Trigonal Ru2NiAg from first principles

This crystal was built from Ru2NiCu (R-3m; itself made from Ni by substitution) by replacing Cu by Ag.

The geometry is from PBEsol (VASP, 500 eV cutoff) under symmetry constraints. Values from the machine-learned potential PET-OMat-S follow a separate relaxation.

Computing times, on virtual CPUs of a shared server
Method | k-points | One run
PBEsol (VASP) | 17×17×17 | 2.6 min on 4 CPUs
revTPSS (VASP) | 17×17×17 | 6.4 min on 6 CPUs
PET-OMat-S | n/a | under 1 s on 1 CPU
One run is the wall time to compute the 4-atom cell from scratch, at fixed geometry with those k-points, plus any analysis of its bands, orbitals and charges, which differs between methods.

The properties listed below are for a state with no moment on Ni. The plasma energy is the unscreened one, from the bands' slopes on the Fermi surface, which was sampled on a fine grid of its own, and not on the k-mesh. It is not the plasmon's energy, which is shifted by transitions between bands. Among metals that have been measured, Drude fits to optical data mostly come within 10% of such values for simple and noble metals. They are up to about 40% lower for transition metals and their compounds, and lower still for strongly correlated ones. The mean over directions is a root mean square, and can be far from the value in any one direction: here the values in the basal plane and along c differ by a factor of up to 1.6. The product ρλ of resistivity and mean free path follows from the Fermi surface alone, which was sampled on a fine grid of its own, and not on the k-mesh. It assumes one mean free path λ for all electrons, and gives neither ρ nor λ by itself. The smaller it is, the less resistivity a thin film's or wire's surfaces add. As a guide to real films it is rough: among metals that have been measured, fits to resistivity against thickness match it for some, and are larger for most, at times tenfold. The mean over directions is a harmonic one, and can be far from the value in any one direction: here the values in the basal plane and along c differ by a factor of up to 1.9.

The crystal is trigonal (R-3m). Its primitive cell in extended XYZ format, in Å:
4
Lattice="-1.3278 2.2998 0 1.3278 2.2998 0 1.3278 -0.7666 -8.8133" pbc="T T T"
Ni 1.328 0.767 -4.407
Ag 0 0 0
Ru 0 1.533 -2.403
Ru 1.328 2.3 -6.41

At 0 K, PET-OMat-S finds no imaginary vibration in a supercell of 64 atoms. In PBEsol it is unstable against its elements.

Formation energy (eV/atom): PBEsol gives 0.362, PET-OMat-S gives 0.355
Volume per atom (Å³): PBEsol gives 13.46, PET-OMat-S gives 14.01
Drude plasma energy (mean over directions), in eV: PBEsol gives 6.33
Resistivity times mean free path, ρλ (mean over directions), in 10⁻¹⁶ Ω m²: PBEsol gives 5.77

It has no band gap in PBEsol, and the states at the Fermi level are mainly Ru d and Ni d.